Relaxed structures: Ta3WMo2

In Ta3WMo2, every W atom was replaced by Ti, V or Nb. Each began in the structure of Ta3WMo2, and the atoms and the lattice relaxed within its symmetry.

Ta3WMo2 (P4/mmm), relaxed in optB88-vdW (VASP):
{"group": "P4/mmm", "cell": {"a": 3.229, "c": 9.691}, "sites": [["Mo", "2h", 0.5, 0.5, 0.1664], ["Ta", "1a", 0, 0, 0], ["Ta", "2g", 0, 0, 0.3323], ["W", "1d", 0.5, 0.5, 0.5]]}

Ta3WMo2 (P4/mmm), relaxed in vdW-DF3-opt1 (Quantum ESPRESSO):
{"group": "P4/mmm", "cell": {"a": 3.204, "c": 9.614}, "sites": [["Mo", "2h", 0.5, 0.5, 0.1663], ["Ta", "1a", 0, 0, 0], ["Ta", "2g", 0, 0, 0.3322], ["W", "1d", 0.5, 0.5, 0.5]]}

Ta3WMo2 (P4/mmm), relaxed in SCAN (VASP):
{"group": "P4/mmm", "cell": {"a": 3.199, "c": 9.599}, "sites": [["Mo", "2h", 0.5, 0.5, 0.1666], ["Ta", "1a", 0, 0, 0], ["Ta", "2g", 0, 0, 0.3329], ["W", "1d", 0.5, 0.5, 0.5]]}

Ta3WMo2 (P4/mmm), relaxed in HSE06 (our DFT code):
{"group": "P4/mmm", "cell": {"a": 3.208, "c": 9.684}, "sites": [["Mo", "2h", 0.5, 0.5, 0.1666], ["Ta", "1a", 0, 0, 0], ["Ta", "2g", 0, 0, 0.3315], ["W", "1d", 0.5, 0.5, 0.5]]}

Ta3WMo2 (P4/mmm), relaxed in HISS+SOC (our DFT code):
{"group": "P4/mmm", "cell": {"a": 3.206, "c": 9.661}, "sites": [["Mo", "2h", 0.5, 0.5, 0.1667], ["Ta", "1a", 0, 0, 0], ["Ta", "2g", 0, 0, 0.3309], ["W", "1d", 0.5, 0.5, 0.5]]}

Ta3TiMo2 (P4/mmm), relaxed in PBEsol (our DFT code):
{"group": "P4/mmm", "cell": {"a": 3.204, "c": 9.682}, "sites": [["Mo", "2h", 0.5, 0.5, 0.1675], ["Ta", "1a", 0, 0, 0], ["Ta", "2g", 0, 0, 0.3241], ["Ti", "1d", 0.5, 0.5, 0.5]]}

Ta3TiMo2 (P4/mmm), relaxed in optB88-vdW (VASP):
{"group": "P4/mmm", "cell": {"a": 3.233, "c": 9.775}, "sites": [["Mo", "2h", 0.5, 0.5, 0.1676], ["Ta", "1a", 0, 0, 0], ["Ta", "2g", 0, 0, 0.3242], ["Ti", "1d", 0.5, 0.5, 0.5]]}

Ta3TiMo2 (P4/mmm), relaxed in SCAN (VASP):
{"group": "P4/mmm", "cell": {"a": 3.208, "c": 9.712}, "sites": [["Mo", "2h", 0.5, 0.5, 0.1676], ["Ta", "1a", 0, 0, 0], ["Ta", "2g", 0, 0, 0.3219], ["Ti", "1d", 0.5, 0.5, 0.5]]}

Ta3TiMo2 (P4/mmm), relaxed in HSE06 (our DFT code):
{"group": "P4/mmm", "cell": {"a": 3.226, "c": 9.764}, "sites": [["Mo", "2h", 0.5, 0.5, 0.1672], ["Ta", "1a", 0, 0, 0], ["Ta", "2g", 0, 0, 0.3192], ["Ti", "1d", 0.5, 0.5, 0.5]]}

Ta3TiMo2 (P4/mmm), relaxed in HISS+SOC (our DFT code):
{"group": "P4/mmm", "cell": {"a": 3.22, "c": 9.797}, "sites": [["Mo", "2h", 0.5, 0.5, 0.1663], ["Ta", "1a", 0, 0, 0], ["Ta", "2g", 0, 0, 0.3182], ["Ti", "1d", 0.5, 0.5, 0.5]]}

Ta3VMo2 (P4/mmm), relaxed in PBEsol (our DFT code):
{"group": "P4/mmm", "cell": {"a": 3.178, "c": 9.509}, "sites": [["Mo", "2h", 0.5, 0.5, 0.1697], ["Ta", "1a", 0, 0, 0], ["Ta", "2g", 0, 0, 0.3353], ["V", "1d", 0.5, 0.5, 0.5]]}

Ta3VMo2 (P4/mmm), relaxed in optB88-vdW (VASP):
{"group": "P4/mmm", "cell": {"a": 3.211, "c": 9.587}, "sites": [["Mo", "2h", 0.5, 0.5, 0.1698], ["Ta", "1a", 0, 0, 0], ["Ta", "2g", 0, 0, 0.3356], ["V", "1d", 0.5, 0.5, 0.5]]}

Ta3VMo2 (P4/mmm), relaxed in SCAN (VASP):
{"group": "P4/mmm", "cell": {"a": 3.184, "c": 9.514}, "sites": [["Mo", "2h", 0.5, 0.5, 0.169], ["Ta", "1a", 0, 0, 0], ["Ta", "2g", 0, 0, 0.3346], ["V", "1d", 0.5, 0.5, 0.5]]}

Ta3VMo2 (P4/mmm), relaxed in HSE06 (our DFT code):
{"group": "P4/mmm", "cell": {"a": 3.187, "c": 9.595}, "sites": [["Mo", "2h", 0.5, 0.5, 0.1697], ["Ta", "1a", 0, 0, 0], ["Ta", "2g", 0, 0, 0.3347], ["V", "1d", 0.5, 0.5, 0.5]]}

Ta3VMo2 (P4/mmm), relaxed in HISS+SOC (our DFT code):
{"group": "P4/mmm", "cell": {"a": 3.214, "c": 9.456}, "sites": [["Mo", "2h", 0.5, 0.5, 0.1706], ["Ta", "1a", 0, 0, 0], ["Ta", "2g", 0, 0, 0.3351], ["V", "1d", 0.5, 0.5, 0.5]]}

Ta3NbMo2 (P4/mmm), relaxed in optB88-vdW (VASP):
{"group": "P4/mmm", "cell": {"a": 3.241, "c": 9.858}, "sites": [["Mo", "2h", 0.5, 0.5, 0.1651], ["Nb", "1d", 0.5, 0.5, 0.5], ["Ta", "1a", 0, 0, 0], ["Ta", "2g", 0, 0, 0.3241]]}

Ta3NbMo2 (P4/mmm), relaxed in vdW-DF3-opt1 (Quantum ESPRESSO):
{"group": "P4/mmm", "cell": {"a": 3.213, "c": 9.761}, "sites": [["Mo", "2h", 0.5, 0.5, 0.1653], ["Nb", "1d", 0.5, 0.5, 0.5], ["Ta", "1a", 0, 0, 0], ["Ta", "2g", 0, 0, 0.3249]]}

Ta3NbMo2 (P4/mmm), relaxed in SCAN (VASP):
{"group": "P4/mmm", "cell": {"a": 3.207, "c": 9.801}, "sites": [["Mo", "2h", 0.5, 0.5, 0.1649], ["Nb", "1d", 0.5, 0.5, 0.5], ["Ta", "1a", 0, 0, 0], ["Ta", "2g", 0, 0, 0.3235]]}

Ta3NbMo2 (P4/mmm), relaxed in HSE06 (our DFT code):
{"group": "P4/mmm", "cell": {"a": 3.218, "c": 9.865}, "sites": [["Mo", "2h", 0.5, 0.5, 0.1654], ["Nb", "1d", 0.5, 0.5, 0.5], ["Ta", "1a", 0, 0, 0], ["Ta", "2g", 0, 0, 0.3216]]}

Ta3NbMo2 (P4/mmm), relaxed in HISS+SOC (our DFT code):
{"group": "P4/mmm", "cell": {"a": 3.215, "c": 9.875}, "sites": [["Mo", "2h", 0.5, 0.5, 0.1647], ["Nb", "1d", 0.5, 0.5, 0.5], ["Ta", "1a", 0, 0, 0], ["Ta", "2g", 0, 0, 0.3198]]}
